Relaxed structures: HfZrSi2O8

One point defect at a time was put into HfZrSi2O8: O vacancy (site 1 of 2); O vacancy (site 2 of 2); Hf-on-Si antisite (site 2 of 2). The perfect cell has 36 atoms. Its lattice was held, and the atoms relaxed.

A neutral O vacancy (site 1 of 2) in HfZrSi2O8 (I-4m2), 36-atom cell, relaxed in LDA (Quantum ESPRESSO):
35
Lattice="-6.5439 0 0 0 -6.5439 0 -3.2719 3.2719 8.8947" pbc="T T T"
Hf 0 -6.535 0.001
O -4.481 0.006 0.405
O -2.063 0.006 0.405
O -4.471 -3.315 1.06
O -2.072 -3.315 1.06
Zr -6.544 -3.259 1.476
Si -3.272 -0.002 1.486
O -6.544 -5.324 1.888
O -6.544 -1.186 1.874
O -3.272 -5.339 2.562
O -3.272 -1.215 2.55
Hf -3.272 -3.272 2.926
Si -6.544 0.014 2.961
O -7.759 -3.215 3.396
O -5.329 -3.215 3.396
O -7.746 0.008 4.046
O -5.341 0.008 4.046
Zr -3.272 -0.003 4.449
Si -6.544 -3.207 4.471
O -3.272 -4.479 4.857
O -3.272 -2.06 4.851
O -6.544 -4.447 5.522
O -6.544 -2.026 5.614
Si -3.272 -3.265 5.927
Hf -6.544 0.051 5.917
O -8.596 -0.009 6.347
O -4.492 -0.009 6.347
O -8.607 -3.258 7.015
O -4.48 -3.258 7.015
Zr -6.544 -3.314 7.445
Si -3.272 0.004 7.415
O -6.544 1.139 7.809
O -3.272 -1.213 8.48
O -3.272 1.225 8.476
Si -6.544 -0.226 8.796

A neutral O vacancy (site 2 of 2) in HfZrSi2O8 (I-4m2), 36-atom cell, relaxed in LDA (Quantum ESPRESSO):
35
Lattice="-6.5439 0 0 0 -6.5439 0 -3.2719 3.2719 8.8947" pbc="T T T"
Si -3.275 -3.272 0.005
Hf -6.494 0 0.026
O -4.443 0 0.412
O -4.486 -3.272 1.076
O -2.067 -3.272 1.079
Si -3.069 0 1.381
Zr -6.552 -3.272 1.483
O -6.562 -5.346 1.873
O -6.562 -1.198 1.873
O -3.232 -5.335 2.531
O -3.232 -1.209 2.531
Hf -3.282 -3.272 2.959
Si -6.547 0 2.966
O -7.772 -3.272 3.384
O -5.347 -3.272 3.365
O -5.34 0 4.037
O -7.742 0 4.054
Si -6.553 -3.272 4.447
Zr -3.274 0 4.409
O -3.325 -4.477 4.868
O -3.325 -2.067 4.868
O -6.543 -4.485 5.52
O -6.543 -2.059 5.52
Hf -6.541 0 5.93
Si -3.331 -3.272 5.953
O -8.598 0 6.347
O -4.492 0 6.341
O -8.644 -3.272 7.013
O -4.498 -3.272 7.106
Zr -6.585 -3.272 7.411
Si -3.277 0 7.408
O -6.535 -1.21 7.823
O -6.535 1.21 7.823
O -3.283 -1.217 8.487
O -3.283 1.217 8.487

A neutral Hf-on-Si antisite (site 2 of 2) in HfZrSi2O8 (I-4m2), 36-atom cell, relaxed in LDA (Quantum ESPRESSO):
36
Lattice="-6.5439 0 0 0 -6.5439 0 -3.2719 3.2719 8.8947" pbc="T T T"
Si -3.288 -3.272 0.04
O -4.745 0 0.143
O -2.183 0 0.301
O -4.486 -3.272 1.128
O -2.076 -3.272 1.091
Zr -6.595 -3.272 1.495
Hf -3.564 0 1.632
O -6.605 -5.336 1.844
O -6.605 -1.208 1.844
O -2.844 -5.214 2.756
O -2.844 -1.33 2.756
Si -6.484 0 2.912
Hf -3.26 -3.272 3.069
O -7.735 -3.272 3.429
O -5.332 -3.272 3.374
O -5.004 0 3.563
O -7.516 0 4.159
Si -6.519 -3.272 4.473
Zr -3.102 0 4.507
O -3.394 -4.497 4.894
O -3.394 -2.047 4.894
O -6.503 -4.506 5.529
O -6.503 -2.038 5.529
Si -3.383 -3.272 5.921
Hf -6.546 0 6.038
O -4.499 0 6.276
O -8.605 0 6.388
O -8.665 -3.272 6.871
O -4.571 -3.272 6.994
Zr -6.65 -3.272 7.395
Si -3.33 0 7.407
O -6.582 -1.196 7.843
O -6.582 1.196 7.843
O -3.35 -1.21 8.459
O -3.35 1.21 8.459
Hf -3.453 -3.272 8.805
